Computed properties of Y2LuScTa4O16 (C2)

This crystal was derived from YScTa2O8 (C2; itself made from YTaO4 by substitution) by replacing 50% of the Sc by Lu in an ordered pattern.

VASP relaxed the cell in LDA, with PBE PAW potentials (O, Sc_sv, Y_sv, Lu, Ta_pv), a 520 eV cutoff, Gaussian smearing of 0.02 eV. That geometry also served for the hybrid HSE06 (VASP). A copy was also relaxed with the machine-learned potential MACE-MPA-0.

Computing times, on virtual CPUs of a shared server
Method | k-points | One run
LDA (VASP) | 4×4×3 | 4.9 min on 8 CPUs
SCAN (VASP) | 4×4×3 | 5.8 min on 16 CPUs
HSE06 (VASP) | 2×2×2 | 13 min on 12 CPUs
MACE-MPA-0 | n/a | 1.4 s on 1 CPU
One run is the wall time to compute the 24-atom cell from scratch, at fixed geometry with those k-points, plus any analysis of its bands, orbitals and charges, which differs between methods.

data_Y2LuScTa4O16
_symmetry_space_group_name_H-M 'C2'
_symmetry_Int_Tables_number 5
_cell_length_a 7.531
_cell_length_b 10.653
_cell_length_c 6.825
_cell_angle_alpha 90
_cell_angle_beta 92.32
_cell_angle_gamma 90
loop_
_atom_site_label
_atom_site_fract_x
_atom_site_fract_y
_atom_site_fract_z
O1 0.236 0.4708 0.4941
O2 0.2594 0.4669 0.0067
O3 0.2915 0.2159 0.4546
O4 0.1978 0.2157 0.0457
O5 0.4859 0.0289 0.2381
O6 0.0152 0.0284 0.2571
O7 0.0389 0.7851 0.2058
O8 0.0414 0.2904 0.7139
Lu1 0 0.8678 0.5
Sc1 0 0.3649 0
Y1 0.2504 0.6317 0.2483
Ta1 0 0.3974 0.5
Ta2 0 0.8982 0
Ta3 0.2514 0.102 0.2486

At 0 K, MACE-MPA-0 finds no imaginary vibration at the zone centre.

Property | Method and value
Band gap (eV) | LDA gives 3.77, HSE06 gives 5.48
Formation energy (eV/atom) | LDA gives −3.628, MACE-MPA-0 gives −3.395
Volume per atom (Å³) | LDA gives 11.40, MACE-MPA-0 gives 12.16
Bulk modulus (GPa) | MACE-MPA-0 gives 157

In LDA the gap is indirect; the valence edge is mainly O p; the conduction edge is mainly Ta d.